Relaxed structures: Fe5WSi4

In Fe5WSi4, every Fe atom was replaced by Co or Cu. Each began in the structure of Fe5WSi4, and the atoms and the lattice relaxed within its symmetry.

Fe5WSi4 (P4/mmm), relaxed in r2SCAN (our DFT code):
{"group": "P4/mmm", "cell": {"a": 2.717, "c": 14.45}, "sites": [["Fe", "1d", 0.5, 0.5, 0.5], ["Fe", "2h", 0.5, 0.5, 0.1249], ["Fe", "2h", 0.5, 0.5, 0.3126], ["Si", "2g", 0, 0, 0.2139], ["Si", "2g", 0, 0, 0.4049], ["W", "1a", 0, 0, 0]]}

Fe5WSi4 (P4/mmm), relaxed in BLYP (VASP):
{"group": "P4/mmm", "cell": {"a": 2.786, "c": 14.829}, "sites": [["Fe", "1d", 0.5, 0.5, 0.5], ["Fe", "2h", 0.5, 0.5, 0.1243], ["Fe", "2h", 0.5, 0.5, 0.312], ["Si", "2g", 0, 0, 0.2122], ["Si", "2g", 0, 0, 0.4043], ["W", "1a", 0, 0, 0]]}

Fe5WSi4 (P4/mmm), relaxed in r2SCAN+rVV10 (our DFT code):
{"group": "P4/mmm", "cell": {"a": 2.712, "c": 14.419}, "sites": [["Fe", "1d", 0.5, 0.5, 0.5], ["Fe", "2h", 0.5, 0.5, 0.1247], ["Fe", "2h", 0.5, 0.5, 0.3125], ["Si", "2g", 0, 0, 0.2139], ["Si", "2g", 0, 0, 0.4049], ["W", "1a", 0, 0, 0]]}

Fe5WSi4 (P4/mmm), relaxed in HSE06 (our DFT code):
{"group": "P4/mmm", "cell": {"a": 2.7, "c": 14.381}, "sites": [["Fe", "1d", 0.5, 0.5, 0.5], ["Fe", "2h", 0.5, 0.5, 0.1261], ["Fe", "2h", 0.5, 0.5, 0.3131], ["Si", "2g", 0, 0, 0.2136], ["Si", "2g", 0, 0, 0.4049], ["W", "1a", 0, 0, 0]]}

Fe5WSi4 (P4/mmm), relaxed in HSE12s (our DFT code):
{"group": "P4/mmm", "cell": {"a": 2.688, "c": 14.316}, "sites": [["Fe", "1d", 0.5, 0.5, 0.5], ["Fe", "2h", 0.5, 0.5, 0.1266], ["Fe", "2h", 0.5, 0.5, 0.3132], ["Si", "2g", 0, 0, 0.2141], ["Si", "2g", 0, 0, 0.405], ["W", "1a", 0, 0, 0]]}

Co5WSi4 (P4/mmm), spin-polarized, relaxed in r2SCAN (our DFT code):
{"group": "P4/mmm", "cell": {"a": 2.74, "c": 14.571}, "sites": [["Co", "1d", 0.5, 0.5, 0.5], ["Co", "2h", 0.5, 0.5, 0.1269], ["Co", "2h", 0.5, 0.5, 0.3121], ["Si", "2g", 0, 0, 0.2115], ["Si", "2g", 0, 0, 0.404], ["W", "1a", 0, 0, 0]]}

Co5WSi4 (P4/mmm), spin-polarized, relaxed in r2SCAN+rVV10 (our DFT code):
{"group": "P4/mmm", "cell": {"a": 2.734, "c": 14.546}, "sites": [["Co", "1d", 0.5, 0.5, 0.5], ["Co", "2h", 0.5, 0.5, 0.1267], ["Co", "2h", 0.5, 0.5, 0.312], ["Si", "2g", 0, 0, 0.2115], ["Si", "2g", 0, 0, 0.404], ["W", "1a", 0, 0, 0]]}

Co5WSi4 (P4/mmm), spin-polarized, relaxed in HSE12s (our DFT code) (doubtful):
{"group": "P4/mmm", "cell": {"a": 2.813, "c": 14.231}, "sites": [["Co", "1d", 0.5, 0.5, 0.5], ["Co", "2h", 0.5, 0.5, 0.1178], ["Co", "2h", 0.5, 0.5, 0.3098], ["Si", "2g", 0, 0, 0.2149], ["Si", "2g", 0, 0, 0.4049], ["W", "1a", 0, 0, 0]]}

Cu5WSi4 (P4/mmm), unstable to distortion according to a learned potential, relaxed in PBEsol (our DFT code):
{"group": "P4/mmm", "cell": {"a": 3.148, "c": 12.915}, "sites": [["Cu", "1d", 0.5, 0.5, 0.5], ["Cu", "2h", 0.5, 0.5, 0.117], ["Cu", "2h", 0.5, 0.5, 0.3093], ["Si", "2g", 0, 0, 0.2013], ["Si", "2g", 0, 0, 0.4002], ["W", "1a", 0, 0, 0]]}

Cu5WSi4 (P4/mmm), unstable to distortion according to a learned potential, relaxed in BLYP (VASP):
{"group": "P4/mmm", "cell": {"a": 3.346, "c": 12.936}, "sites": [["Cu", "1d", 0.5, 0.5, 0.5], ["Cu", "2h", 0.5, 0.5, 0.1093], ["Cu", "2h", 0.5, 0.5, 0.3081], ["Si", "2g", 0, 0, 0.1971], ["Si", "2g", 0, 0, 0.3945], ["W", "1a", 0, 0, 0]]}

Cu5WSi4 (P4/mmm), unstable to distortion according to a learned potential, relaxed in r2SCAN+rVV10 (our DFT code):
{"group": "P4/mmm", "cell": {"a": 3.15, "c": 12.886}, "sites": [["Cu", "1d", 0.5, 0.5, 0.5], ["Cu", "2h", 0.5, 0.5, 0.1182], ["Cu", "2h", 0.5, 0.5, 0.31], ["Si", "2g", 0, 0, 0.2024], ["Si", "2g", 0, 0, 0.4008], ["W", "1a", 0, 0, 0]]}

Cu5WSi4 (P4/mmm), unstable to distortion according to a learned potential, relaxed in HSE06 (our DFT code):
{"group": "P4/mmm", "cell": {"a": 3.168, "c": 13.153}, "sites": [["Cu", "1d", 0.5, 0.5, 0.5], ["Cu", "2h", 0.5, 0.5, 0.1158], ["Cu", "2h", 0.5, 0.5, 0.3076], ["Si", "2g", 0, 0, 0.1984], ["Si", "2g", 0, 0, 0.399], ["W", "1a", 0, 0, 0]]}

Cu5WSi4 (P4/mmm), unstable to distortion according to a learned potential, relaxed in HSE12s (our DFT code):
{"group": "P4/mmm", "cell": {"a": 3.172, "c": 13.186}, "sites": [["Cu", "1d", 0.5, 0.5, 0.5], ["Cu", "2h", 0.5, 0.5, 0.1149], ["Cu", "2h", 0.5, 0.5, 0.3067], ["Si", "2g", 0, 0, 0.1975], ["Si", "2g", 0, 0, 0.3982], ["W", "1a", 0, 0, 0]]}
